Ta2NbWSe8 (P-1)

Ta2NbWSe8 was built from Nb3WO8 (C2/m; itself made from NbO2 by substitution) by replacing 66.7% of the Nb by Ta in an ordered pattern, then replacing O by Se.

VASP relaxed the cell in PBEsol, with PBE PAW potentials (Se, Nb_sv, Ta_pv, W_sv), a 520 eV cutoff, Gaussian smearing of 0.1 eV. A copy was also relaxed with the machine-learned potential PET-MAD-S 1.6.

Computing times, on virtual CPUs of a shared server
Method | k-points | One run
PBEsol (VASP) | 5×5×5 | not given
r2SCAN (GPAW) | 5×5×5 | 11 min on 8 CPUs
PET-MAD-S 1.6 | n/a | under 1 s on 1 CPU
One run is the wall time to compute the 12-atom cell from scratch, at fixed geometry with those k-points, plus any analysis of its bands, orbitals and charges, which differs between methods.

A machine-learned potential finds that this structure, once disturbed, distorts and gains at least 13 meV per atom. The density of states is a broadened average over interpolated bands, and can be 20% or more from the value at the Fermi level itself.

{"space_group": "P-1 (No. 2)", "abc_angstrom": [5.723, 6.728, 7.286], "angles": [117.46, 90.14, 90], "sites": [["Se", "2i", 0.2147, 0.6743, 0.3472], ["Se", "2i", 0.2831, 0.1724, 0.849], ["Se", "2i", 0.2171, 0.1691, 0.339], ["Se", "2i", 0.7186, 0.3233, 0.1512], ["Ta", "1f", 0.5, 0, 0.5], ["Nb", "1h", 0.5, 0.5, 0.5], ["Ta", "1c", 0, 0.5, 0], ["W", "1a", 0, 0, 0]]}

Property | Method and value
Formation energy (eV/atom) | PBEsol gives −0.527
Volume per atom (Å³) | PBEsol gives 20.74, PET-MAD-S 1.6 gives 22.09
Bulk modulus (GPa) | PET-MAD-S 1.6 gives 71
Density of states within 0.4 eV of E_F (states/eV per atom) | PBEsol gives 0.62

It has no band gap in PBEsol.

At 0 K, PET-MAD-S 1.6 finds it unstable, with imaginary vibration at the zone centre (down to 111i cm⁻¹).